Relaxed structures: Y3GaN

One point defect at a time was put into Y3GaN: N vacancy; Y vacancy (14-fold site). The perfect cell has 30 atoms. Its lattice was held, and the atoms relaxed.

Y3GaN (Cmcm), relaxed in r2SCAN (VASP):
{"group": "Cmcm", "cell": {"a": 3.646, "b": 12.47, "c": 9.476}, "sites": [["Ga", "4c", 0, 0.2533, 0.75], ["N", "4a", 0, 0, 0], ["Y", "4c", 0, 0.0526, 0.25], ["Y", "8f", 0, 0.3754, 0.0507]]}

Y3GaN (Cmcm), relaxed in PBEsol (Quantum ESPRESSO):
{"group": "Cmcm", "cell": {"a": 3.563, "b": 12.297, "c": 9.443}, "sites": [["Ga", "4c", 0, 0.2531, 0.75], ["N", "4a", 0, 0, 0], ["Y", "4c", 0, 0.0497, 0.25], ["Y", "8f", 0, 0.3741, 0.0478]]}

A neutral N vacancy in Y3GaN (Cmcm), 30-atom cell, relaxed in r2SCAN (VASP):
{"group": "C2/m", "cell": {"a": 12.47, "b": 10.938, "c": 9.476, "beta": 90.0}, "sites": [["Ga", "4i", 0.2472, 0.5, 0.2464], ["Ga", "8j", 0.2461, 0.1644, 0.2517], ["N", "2c", 0, 0, 0.5], ["N", "4g", 0, 0.3363, 0], ["N", "4h", 0, 0.3334, 0.5], ["Y", "4i", 0.0552, 0, 0.2594], ["Y", "4i", 0.1243, 0.5, 0.5512], ["Y", "4i", 0.1249, 0.5, 0.9493], ["Y", "8j", 0.0539, 0.3328, 0.2518], ["Y", "8j", 0.1248, 0.1677, 0.5533], ["Y", "8j", 0.1269, 0.1768, 0.9486]]}

A neutral N vacancy in Y3GaN (Cmcm), 30-atom cell, relaxed in PBEsol (Quantum ESPRESSO):
{"group": "C2/m", "cell": {"a": 12.297, "b": 10.688, "c": 9.443, "beta": 90.0}, "sites": [["Ga", "4i", 0.2476, 0.5, 0.2473], ["Ga", "8j", 0.2463, 0.1644, 0.2514], ["N", "2c", 0, 0, 0.5], ["N", "4g", 0, 0.3357, 0], ["N", "4h", 0, 0.3338, 0.5], ["Y", "4i", 0.0519, 0, 0.2589], ["Y", "4i", 0.1257, 0.5, 0.5479], ["Y", "4i", 0.1261, 0.5, 0.9524], ["Y", "8j", 0.0508, 0.3328, 0.2513], ["Y", "8j", 0.1262, 0.1676, 0.5495], ["Y", "8j", 0.1282, 0.1754, 0.9519]]}

A neutral Y vacancy (14-fold site) in Y3GaN (Cmcm), 30-atom cell, relaxed in r2SCAN (VASP):
{"group": "Amm2", "cell": {"a": 9.476, "b": 10.938, "c": 12.47}, "sites": [["Ga", "2a", 0, 0, 0.0779], ["Ga", "2b", 0.5, 0, 0.5879], ["Ga", "4d", 0, 0.1757, 0.5845], ["Ga", "4e", 0.5, 0.1684, 0.0852], ["N", "4c", 0.2326, 0, 0.341], ["N", "8f", 0.253, 0.1763, 0.8319], ["Y", "2a", 0, 0, 0.3941], ["Y", "4c", 0.2001, 0, 0.7069], ["Y", "4c", 0.3014, 0, 0.9536], ["Y", "4d", 0, 0.1666, 0.8817], ["Y", "4e", 0.5, 0.1623, 0.7791], ["Y", "8f", 0.2052, 0.1586, 0.2087], ["Y", "8f", 0.301, 0.1614, 0.4576]]}

A neutral Y vacancy (14-fold site) in Y3GaN (Cmcm), 30-atom cell, relaxed in PBEsol (Quantum ESPRESSO):
{"group": "Amm2", "cell": {"a": 9.443, "b": 10.688, "c": 12.297}, "sites": [["Ga", "2a", 0, 0, 0.0778], ["Ga", "2b", 0.5, 0, 0.5887], ["Ga", "4d", 0, 0.1782, 0.585], ["Ga", "4e", 0.5, 0.1622, 0.0867], ["N", "4c", 0.2325, 0, 0.3419], ["N", "8f", 0.2524, 0.1741, 0.8312], ["Y", "2a", 0, 0, 0.3946], ["Y", "4c", 0.2007, 0, 0.7054], ["Y", "4c", 0.299, 0, 0.9541], ["Y", "4d", 0, 0.1666, 0.8799], ["Y", "4e", 0.5, 0.1622, 0.7796], ["Y", "8f", 0.2075, 0.1588, 0.2083], ["Y", "8f", 0.3026, 0.1626, 0.4581]]}
